Relaxed structures: Sc4InN5

Biaxial strain was applied to Sc4InN5 in the (0001) plane. Positive strain is tensile. Indices refer to the conventional cell of the ordered crystal (R-3m). On the cubic axes of the simpler crystal in which Sc and In aren't told apart, (0001) is of the type {111}. The atoms and the rest of the lattice relaxed, so that the only stress is the imposed one.

Sc4InN5 (R-3m), -2% biaxial strain in the (0001) plane, relaxed in LDA (VASP):
{"group": "R-3m", "cell": {"a": 3.109, "c": 38.927}, "sites": [["In", "3a", 0, 0, 0], ["N", "3b", 0, 0, 0.5], ["N", "6c", 0, 0, 0.1006], ["N", "6c", 0, 0, 0.2979], ["Sc", "6c", 0, 0, 0.1997], ["Sc", "6c", 0, 0, 0.4007]]}

Sc4InN5 (R-3m), -1% biaxial strain in the (0001) plane, relaxed in LDA (VASP):
{"group": "R-3m", "cell": {"a": 3.141, "c": 38.721}, "sites": [["In", "3a", 0, 0, 0], ["N", "3b", 0, 0, 0.5], ["N", "6c", 0, 0, 0.1005], ["N", "6c", 0, 0, 0.2979], ["Sc", "6c", 0, 0, 0.1997], ["Sc", "6c", 0, 0, 0.4006]]}

Sc4InN5 (R-3m), +1% biaxial strain in the (0001) plane, relaxed in LDA (VASP):
{"group": "R-3m", "cell": {"a": 3.204, "c": 38.312}, "sites": [["In", "3a", 0, 0, 0], ["N", "3b", 0, 0, 0.5], ["N", "6c", 0, 0, 0.1005], ["N", "6c", 0, 0, 0.298], ["Sc", "6c", 0, 0, 0.1998], ["Sc", "6c", 0, 0, 0.4005]]}

Sc4InN5 (R-3m), +2% biaxial strain in the (0001) plane, relaxed in LDA (VASP):
{"group": "R-3m", "cell": {"a": 3.236, "c": 38.108}, "sites": [["In", "3a", 0, 0, 0], ["N", "3b", 0, 0, 0.5], ["N", "6c", 0, 0, 0.1004], ["N", "6c", 0, 0, 0.298], ["Sc", "6c", 0, 0, 0.1998], ["Sc", "6c", 0, 0, 0.4005]]}

Sc4InN5 (R-3m), +2% biaxial strain in the (0001) plane, other dimensions held, relaxed in LDA (VASP):
{"group": "R-3m", "cell": {"a": 3.236, "c": 38.514}, "sites": [["In", "3a", 0, 0, 0], ["N", "3b", 0, 0, 0.5], ["N", "6c", 0, 0, 0.1004], ["N", "6c", 0, 0, 0.298], ["Sc", "6c", 0, 0, 0.1998], ["Sc", "6c", 0, 0, 0.4005]]}
